Computed properties of Mg2GaBiN4 (Pmc21)

Mg2GaBiN4 was derived from Mg2GaSbN4 (Pmn21) by rearranging the Ga and Sb atoms into a pattern of space group Pmc21, then replacing Sb by Bi.

VASP relaxed the cell in r2SCAN, with PBE PAW potentials (N, Mg, Ga_d, Bi_d), a 520 eV cutoff, Gaussian smearing of 0.02 eV. That geometry also served for the hybrid HSE06 (VASP). A copy was also relaxed with PBEsol (VASP).

Computing times, on virtual CPUs of a shared Intel Xeon server
Method | k-points | One run
r2SCAN (VASP) | 4×4×5 | not given
PBEsol (VASP) | 4×4×5 | not given
GLLB-SC (GPAW) | 4×4×5 | 3.9 min on 4 CPUs
HSE06 (VASP) | 3×3×3 | not given
One run is the wall time to compute the 16-atom cell from scratch, at fixed geometry with those k-points, plus any analysis of its bands, orbitals and charges, which differs between methods. Semilocal runs correct the energies, forces and stresses of HSE06 (VASP) for a coarse k-mesh, and a single run's time leaves them out.

Spin-orbit coupling is left out of the properties listed below, though the crystal holds Bi. The HSE06 k-mesh is coarse, which can put its gap about 0.05 eV off.

data_Mg2GaBiN4
_symmetry_space_group_name_H-M 'Pmc21'
_symmetry_Int_Tables_number 26
_cell_length_a 6.734
_cell_length_b 5.911
_cell_length_c 5.445
_cell_angle_alpha 90
_cell_angle_beta 90
_cell_angle_gamma 90
loop_
_atom_site_label
_atom_site_fract_x
_atom_site_fract_y
_atom_site_fract_z
N1 0 0.3531 0.3572
N2 0.5 0.3277 0.3926
N3 0.2324 0.1663 0.8799
Mg1 0.2285 0.1713 0.4938
Ga1 0 0.3531 0.0053
Bi1 0.5 0.6826 0.4934

Property | Method and value
Band gap (eV) | r2SCAN gives 0.35, HSE06 gives 1.06, PBEsol gives 0.09
Formation energy (eV/atom) | r2SCAN gives −0.314, PBEsol gives −0.254
Volume per atom (Å³) | r2SCAN gives 13.55, PBEsol gives 13.54
Bulk modulus (GPa) | r2SCAN gives 129, PBEsol gives 124
Harmonic-mean electron mass (m_e) | r2SCAN gives 0.099, HSE06 gives 0.159
Shear modulus (GPa) | r2SCAN gives 64, PBEsol gives 57

In r2SCAN the gap is nearly direct; the valence edge is mainly N p.

At 0 K, PBEsol finds no imaginary vibration at the zone centre.